Relaxed structures: Au2InSnSb2

A uniaxial stress strained Au2InSnSb2 along [0001]. Positive strain is tensile. The atoms and the rest of the lattice relaxed, so that the only stress is the imposed one.

Au2InSnSb2 (R3m), -1.5% uniaxial strain along [0001], relaxed in PBE (VASP):
{"group": "R3m", "cell": {"a": 4.943, "c": 22.317}, "sites": [["Au", "3a", 0, 0, 0.0005], ["Au", "3a", 0, 0, 0.4993], ["In", "3a", 0, 0, 0.8724], ["Sb", "3a", 0, 0, 0.1306], ["Sb", "3a", 0, 0, 0.3703], ["Sn", "3a", 0, 0, 0.6269]]}

Au2InSnSb2 (R3m), -0.75% uniaxial strain along [0001], relaxed in PBE (VASP):
{"group": "R3m", "cell": {"a": 4.927, "c": 22.486}, "sites": [["Au", "3a", 0, 0, 0.5005], ["Au", "3a", 0, 0, 0.9998], ["In", "3a", 0, 0, 0.1272], ["Sb", "3a", 0, 0, 0.6291], ["Sb", "3a", 0, 0, 0.8699], ["Sn", "3a", 0, 0, 0.3735]]}

Au2InSnSb2 (R3m), +0.75% uniaxial strain along [0001], relaxed in PBE (VASP):
{"group": "R3m", "cell": {"a": 4.893, "c": 22.826}, "sites": [["Au", "3a", 0, 0, 0.4999], ["Au", "3a", 0, 0, 0.9998], ["In", "3a", 0, 0, 0.8735], ["Sb", "3a", 0, 0, 0.1292], ["Sb", "3a", 0, 0, 0.3719], ["Sn", "3a", 0, 0, 0.6257]]}

Au2InSnSb2 (R3m), +1.5% uniaxial strain along [0001], relaxed in PBE (VASP):
{"group": "R3m", "cell": {"a": 4.875, "c": 22.996}, "sites": [["Au", "3a", 0, 0, 0.0004], ["Au", "3a", 0, 0, 0.4998], ["In", "3a", 0, 0, 0.1262], ["Sb", "3a", 0, 0, 0.6276], ["Sb", "3a", 0, 0, 0.8712], ["Sn", "3a", 0, 0, 0.3747]]}

Au2InSnSb2 (R3m), +1.5% uniaxial strain along [0001], other dimensions held, relaxed in PBE (VASP):
{"group": "R3m", "cell": {"a": 4.909, "c": 22.996}, "sites": [["Au", "3a", 0, 0, 0.0002], ["Au", "3a", 0, 0, 0.5001], ["In", "3a", 0, 0, 0.1263], ["Sb", "3a", 0, 0, 0.6279], ["Sb", "3a", 0, 0, 0.871], ["Sn", "3a", 0, 0, 0.3745]]}
